Relaxed structures: AlBN2

In AlBN2, every N atom was replaced by P or As. Each began in the structure of AlBN2, and the atoms and the lattice relaxed within its symmetry.

AlBP2 (P-62m), unstable to distortion according to a learned potential, relaxed in rev-vdW-DF2 (VASP) (doubtful):
{"group": "P-62m", "cell": {"a": 6.223, "c": 6.563}, "sites": [["Al", "1b", 0, 0, 0.5], ["Al", "2c", "1/3", "2/3", 0], ["B", "1a", 0, 0, 0], ["B", "2d", "1/3", "2/3", 0.5], ["P", "3f", 0, 0.7078, 0], ["P", "3g", 0, 0.3779, 0.5]]}

AlBAs2 (P-62m), unstable to distortion according to a learned potential, relaxed in rev-vdW-DF2 (VASP) (doubtful):
{"group": "P-62m", "cell": {"a": 6.534, "c": 6.441}, "sites": [["Al", "1b", 0, 0, 0.5], ["Al", "2c", "1/3", "2/3", 0], ["As", "3f", 0, 0.7057, 0], ["As", "3g", 0, 0.3762, 0.5], ["B", "1a", 0, 0, 0], ["B", "2d", "1/3", "2/3", 0.5]]}
